Relaxed structures: Hf5NbC6

One point defect at a time was put into Hf5NbC6: C vacancy (site 1 of 3); Hf vacancy (site 3 of 3). The perfect cell has 48 atoms. Its lattice was held, and the atoms relaxed.

Hf5NbC6 (P-3m1), relaxed in LDA (our DFT code):
{"group": "P-3m1", "cell": {"a": 3.215, "c": 15.752}, "sites": [["C", "2c", 0, 0, 0.2525], ["C", "2d", "1/3", "2/3", 0.4206], ["C", "2d", "1/3", "2/3", 0.9158], ["Hf", "1a", 0, 0, 0], ["Hf", "2d", "1/3", "2/3", 0.1677], ["Hf", "2d", "1/3", "2/3", 0.6646], ["Nb", "1b", 0, 0, 0.5]]}

Hf5NbC6 (P-3m1), relaxed in r2SCAN+rVV10 (our DFT code):
{"group": "P-3m1", "cell": {"a": 3.254, "c": 15.945}, "sites": [["C", "2c", 0, 0, 0.2526], ["C", "2d", "1/3", "2/3", 0.4205], ["C", "2d", "1/3", "2/3", 0.9158], ["Hf", "1a", 0, 0, 0], ["Hf", "2d", "1/3", "2/3", 0.1676], ["Hf", "2d", "1/3", "2/3", 0.6647], ["Nb", "1b", 0, 0, 0.5]]}

A neutral C vacancy (site 1 of 3) in Hf5NbC6 (P-3m1), 48-atom cell, relaxed in r2SCAN (our DFT code):
{"group": "P3m1", "cell": {"a": 6.521, "c": 15.986}, "sites": [["C", "1a", 0, 0, 0.4205], ["C", "1b", "1/3", "2/3", 0.0819], ["C", "1b", "1/3", "2/3", 0.5798], ["C", "1c", "2/3", "1/3", 0.2518], ["C", "1c", "2/3", "1/3", 0.7497], ["C", "3d", 0.0001, 0.5, 0.9157], ["C", "3d", 0.1657, 0.3314, 0.7483], ["C", "3d", 0.167, 0.3341, 0.2524], ["C", "3d", 0.3311, 0.1656, 0.0832], ["C", "3d", 0.3336, 0.1668, 0.5795], ["C", "3d", 0.5001, 0.0002, 0.4206], ["Hf", "1a", 0, 0, 0.1672], ["Hf", "1a", 0, 0, 0.665], ["Hf", "1b", "1/3", "2/3", 0.3356], ["Hf", "1b", "1/3", "2/3", 0.8331], ["Hf", "1c", "2/3", "1/3", 0.9989], ["Hf", "3d", 0.0019, 0.501, 0.6627], ["Hf", "3d", 0.171, 0.3421, 0.0032], ["Hf", "3d", 0.3326, 0.1663, 0.3361], ["Hf", "3d", 0.3421, 0.1711, 0.8285], ["Hf", "3d", 0.501, 0.0019, 0.1696], ["Nb", "1c", "2/3", "1/3", 0.5], ["Nb", "3d", 0.1666, 0.3331, 0.5003]]}

A neutral C vacancy (site 1 of 3) in Hf5NbC6 (P-3m1), 48-atom cell, relaxed in PBEsol (GPAW):
{"group": "P3m1", "cell": {"a": 6.484, "c": 15.885}, "sites": [["C", "1a", 0, 0, 0.4212], ["C", "1b", "1/3", "2/3", 0.0822], ["C", "1b", "1/3", "2/3", 0.579], ["C", "1c", "2/3", "1/3", 0.2523], ["C", "1c", "2/3", "1/3", 0.7492], ["C", "3d", 0.0001, 0.5, 0.9157], ["C", "3d", 0.1658, 0.3317, 0.748], ["C", "3d", 0.1669, 0.3339, 0.2527], ["C", "3d", 0.3315, 0.1657, 0.0834], ["C", "3d", 0.3335, 0.1667, 0.5788], ["C", "3d", 0.5001, 0.0001, 0.4213], ["Hf", "1a", 0, 0, 0.1674], ["Hf", "1a", 0, 0, 0.6646], ["Hf", "1b", "1/3", "2/3", 0.336], ["Hf", "1b", "1/3", "2/3", 0.8327], ["Hf", "1c", "2/3", "1/3", 0.999], ["Hf", "3d", 0.0016, 0.5008, 0.6626], ["Hf", "3d", 0.1707, 0.3414, 0.0028], ["Hf", "3d", 0.3328, 0.1664, 0.3364], ["Hf", "3d", 0.3415, 0.1708, 0.8287], ["Hf", "3d", 0.5008, 0.0016, 0.1695], ["Nb", "1c", "2/3", "1/3", 0.5001], ["Nb", "3d", 0.1666, 0.3333, 0.5003]]}

A neutral C vacancy (site 1 of 3) in Hf5NbC6 (P-3m1), 48-atom cell, relaxed in LDA (our DFT code):
{"group": "P3m1", "cell": {"a": 6.429, "c": 15.752}, "sites": [["C", "1a", 0, 0, 0.4205], ["C", "1b", "1/3", "2/3", 0.0819], ["C", "1b", "1/3", "2/3", 0.5797], ["C", "1c", "2/3", "1/3", 0.252], ["C", "1c", "2/3", "1/3", 0.7497], ["C", "3d", 0.0001, 0.5, 0.9158], ["C", "3d", 0.1658, 0.3316, 0.7483], ["C", "3d", 0.167, 0.3339, 0.2524], ["C", "3d", 0.3315, 0.1657, 0.0833], ["C", "3d", 0.3336, 0.1668, 0.5795], ["C", "3d", 0.5001, 0.0001, 0.4206], ["Hf", "1a", 0, 0, 0.1671], ["Hf", "1a", 0, 0, 0.6651], ["Hf", "1b", "1/3", "2/3", 0.3355], ["Hf", "1b", "1/3", "2/3", 0.833], ["Hf", "1c", "2/3", "1/3", 0.999], ["Hf", "3d", 0.0016, 0.5008, 0.663], ["Hf", "3d", 0.1706, 0.3413, 0.0028], ["Hf", "3d", 0.3328, 0.1664, 0.336], ["Hf", "3d", 0.3415, 0.1707, 0.829], ["Hf", "3d", 0.5008, 0.0017, 0.1692], ["Nb", "1c", "2/3", "1/3", 0.5001], ["Nb", "3d", 0.1667, 0.3333, 0.5003]]}

A neutral C vacancy (site 1 of 3) in Hf5NbC6 (P-3m1), 48-atom cell, relaxed in r2SCAN+rVV10 (our DFT code):
{"group": "P3m1", "cell": {"a": 6.509, "c": 15.945}, "sites": [["C", "1a", 0, 0, 0.4204], ["C", "1b", "1/3", "2/3", 0.0819], ["C", "1b", "1/3", "2/3", 0.5799], ["C", "1c", "2/3", "1/3", 0.2518], ["C", "1c", "2/3", "1/3", 0.7497], ["C", "3d", 0.0001, 0.5, 0.9157], ["C", "3d", 0.1657, 0.3314, 0.7483], ["C", "3d", 0.167, 0.3341, 0.2524], ["C", "3d", 0.3312, 0.1656, 0.0832], ["C", "3d", 0.3336, 0.1668, 0.5795], ["C", "3d", 0.5001, 0.0002, 0.4206], ["Hf", "1a", 0, 0, 0.1672], ["Hf", "1a", 0, 0, 0.6651], ["Hf", "1b", "1/3", "2/3", 0.3356], ["Hf", "1b", "1/3", "2/3", 0.8331], ["Hf", "1c", "2/3", "1/3", 0.999], ["Hf", "3d", 0.0019, 0.5009, 0.6628], ["Hf", "3d", 0.1709, 0.3418, 0.003], ["Hf", "3d", 0.3327, 0.1663, 0.336], ["Hf", "3d", 0.3419, 0.171, 0.8287], ["Hf", "3d", 0.5009, 0.0019, 0.1695], ["Nb", "1c", "2/3", "1/3", 0.5], ["Nb", "3d", 0.1666, 0.3331, 0.5003]]}

A neutral Hf vacancy (site 3 of 3) in Hf5NbC6 (P-3m1), 48-atom cell, relaxed in r2SCAN (our DFT code):
{"group": "P3m1", "cell": {"a": 6.521, "c": 15.986}, "sites": [["C", "1a", 0, 0, 0.4217], ["C", "1a", 0, 0, 0.9148], ["C", "1b", "1/3", "2/3", 0.0846], ["C", "1b", "1/3", "2/3", 0.5809], ["C", "1c", "2/3", "1/3", 0.2528], ["C", "1c", "2/3", "1/3", 0.7462], ["C", "3d", 0.001, 0.5005, 0.4196], ["C", "3d", 0.1664, 0.3329, 0.2527], ["C", "3d", 0.1728, 0.3456, 0.7504], ["C", "3d", 0.3331, 0.1666, 0.0844], ["C", "3d", 0.3401, 0.1701, 0.5738], ["C", "3d", 0.5005, 0.001, 0.9168], ["Hf", "1a", 0, 0, 0.1674], ["Hf", "1b", "1/3", "2/3", 0.3369], ["Hf", "1b", "1/3", "2/3", 0.8339], ["Hf", "1c", "2/3", "1/3", 0.9982], ["Hf", "3d", 0.0002, 0.5001, 0.1672], ["Hf", "3d", 0.0034, 0.5017, 0.6665], ["Hf", "3d", 0.1664, 0.3328, 0.9991], ["Hf", "3d", 0.3284, 0.1642, 0.8288], ["Hf", "3d", 0.3339, 0.1669, 0.3357], ["Nb", "1c", "2/3", "1/3", 0.5013], ["Nb", "3d", 0.1631, 0.3263, 0.5039]]}

A neutral Hf vacancy (site 3 of 3) in Hf5NbC6 (P-3m1), 48-atom cell, relaxed in PBEsol (GPAW):
{"group": "P3m1", "cell": {"a": 6.484, "c": 15.885}, "sites": [["C", "1a", 0, 0, 0.4221], ["C", "1a", 0, 0, 0.9148], ["C", "1b", "1/3", "2/3", 0.0846], ["C", "1b", "1/3", "2/3", 0.58], ["C", "1c", "2/3", "1/3", 0.253], ["C", "1c", "2/3", "1/3", 0.7461], ["C", "3d", 0.0004, 0.5002, 0.4207], ["C", "3d", 0.1666, 0.3331, 0.253], ["C", "3d", 0.1717, 0.3435, 0.7494], ["C", "3d", 0.3333, 0.1666, 0.0843], ["C", "3d", 0.3383, 0.1692, 0.5745], ["C", "3d", 0.5004, 0.0008, 0.9161], ["Hf", "1a", 0, 0, 0.1679], ["Hf", "1b", "1/3", "2/3", 0.3373], ["Hf", "1b", "1/3", "2/3", 0.8336], ["Hf", "1c", "2/3", "1/3", 0.9987], ["Hf", "3d", 0.0003, 0.5001, 0.1676], ["Hf", "3d", 0.0024, 0.5012, 0.6654], ["Hf", "3d", 0.1663, 0.3326, 0.9992], ["Hf", "3d", 0.3294, 0.1647, 0.8288], ["Hf", "3d", 0.3336, 0.1668, 0.3363], ["Nb", "1c", "2/3", "1/3", 0.5008], ["Nb", "3d", 0.1636, 0.3272, 0.5036]]}

A neutral Hf vacancy (site 3 of 3) in Hf5NbC6 (P-3m1), 48-atom cell, relaxed in LDA (our DFT code):
{"group": "P3m1", "cell": {"a": 6.429, "c": 15.752}, "sites": [["C", "1a", 0, 0, 0.2527], ["C", "1a", 0, 0, 0.7465], ["C", "1b", "1/3", "2/3", 0.4215], ["C", "1b", "1/3", "2/3", 0.9148], ["C", "1c", "2/3", "1/3", 0.0844], ["C", "1c", "2/3", "1/3", 0.5808], ["C", "3d", 0.0002, 0.5001, 0.2527], ["C", "3d", 0.1639, 0.3278, 0.5753], ["C", "3d", 0.1667, 0.3334, 0.0842], ["C", "3d", 0.3325, 0.1663, 0.9163], ["C", "3d", 0.3337, 0.1669, 0.4201], ["C", "3d", 0.5054, 0.0107, 0.75], ["Hf", "1a", 0, 0, 0.9986], ["Hf", "1b", "1/3", "2/3", 0.1676], ["Hf", "1c", "2/3", "1/3", 0.3369], ["Hf", "1c", "2/3", "1/3", 0.8337], ["Hf", "3d", 0.0007, 0.5003, 0.9992], ["Hf", "3d", 0.1666, 0.3331, 0.3359], ["Hf", "3d", 0.1687, 0.3374, 0.829], ["Hf", "3d", 0.3336, 0.1668, 0.1674], ["Hf", "3d", 0.3356, 0.1678, 0.6657], ["Nb", "1a", 0, 0, 0.5006], ["Nb", "3d", 0.0058, 0.5029, 0.5036]]}

A neutral Hf vacancy (site 3 of 3) in Hf5NbC6 (P-3m1), 48-atom cell, relaxed in r2SCAN+rVV10 (our DFT code):
{"group": "P3m1", "cell": {"a": 6.509, "c": 15.945}, "sites": [["C", "1a", 0, 0, 0.4217], ["C", "1a", 0, 0, 0.9148], ["C", "1b", "1/3", "2/3", 0.0846], ["C", "1b", "1/3", "2/3", 0.5809], ["C", "1c", "2/3", "1/3", 0.2528], ["C", "1c", "2/3", "1/3", 0.7463], ["C", "3d", 0.0009, 0.5005, 0.4197], ["C", "3d", 0.1665, 0.3329, 0.2527], ["C", "3d", 0.1725, 0.3451, 0.7503], ["C", "3d", 0.3331, 0.1666, 0.0844], ["C", "3d", 0.3398, 0.1699, 0.5742], ["C", "3d", 0.5005, 0.0009, 0.9167], ["Hf", "1a", 0, 0, 0.1675], ["Hf", "1b", "1/3", "2/3", 0.3369], ["Hf", "1b", "1/3", "2/3", 0.8338], ["Hf", "1c", "2/3", "1/3", 0.9982], ["Hf", "3d", 0.0002, 0.5001, 0.1672], ["Hf", "3d", 0.0031, 0.5016, 0.6664], ["Hf", "3d", 0.1664, 0.3328, 0.9991], ["Hf", "3d", 0.3285, 0.1643, 0.8288], ["Hf", "3d", 0.3338, 0.1669, 0.3357], ["Nb", "1c", "2/3", "1/3", 0.5012], ["Nb", "3d", 0.1632, 0.3264, 0.5039]]}
